Computed properties of LaZnFeO4 (R3m)

LaZnFeO4 was modelled from LuZnFeO4 (R3m) by replacing Lu by La.

VASP relaxed the cell in PBEsol, with PBE PAW potentials (O, Fe, Zn, La), a 520 eV cutoff, Gaussian smearing of 0.1 eV. That geometry also served for r2SCAN (VASP). A copy was also relaxed with the machine-learned potential PET-OMat-S.

Computing times, on virtual CPUs of a shared server
Method | k-points | One run
PBEsol (VASP) | 14×14×14 | 3.5 min on 16 CPUs
r2SCAN (VASP) | 14×14×14 | 24 min on 12 CPUs
PET-OMat-S | n/a | under 1 s on 1 CPU
One run is the wall time to compute the 7-atom cell from scratch, at fixed geometry with those k-points, plus any analysis of its bands, orbitals and charges, which differs between methods.

The density of states is a broadened average over interpolated bands, and can be 20% or more from the value at the Fermi level itself. PBEsol often misses the gap of magnetic compounds like this one. The spins were started parallel, and another order may lie lower.

The crystal is trigonal, R3m (No. 160, hexagonal axes), with a = 3.740 Å, c = 23.277 Å. Its sites are O 3a (0, 0, 0.1234), 3a (0, 0, 0.8693), 3a (0, 0, 0.2928), 3a (0, 0, 0.7128); Fe 3a (0, 0, 0.7903); Zn 3a (0, 0, 0.2106); La 3a (0, 0, 0.0009).

Property | Method and value
Formation energy (eV/atom) | PBEsol gives −2.050
Spin moment per atom (μB) | PBEsol gives 0.57, r2SCAN gives 0.71
Volume per atom (Å³) | PBEsol gives 13.43, PET-OMat-S gives 14.13
Bulk modulus (GPa) | PET-OMat-S gives 125
Density of states at E_F (states/eV per atom) | PBEsol gives 0.37

It has no band gap in PBEsol, and the states at the Fermi level are mainly Fe d and O p.

At 0 K, PET-OMat-S finds it unstable, with imaginary vibration in a supercell of 28 atoms (down to 27i cm⁻¹).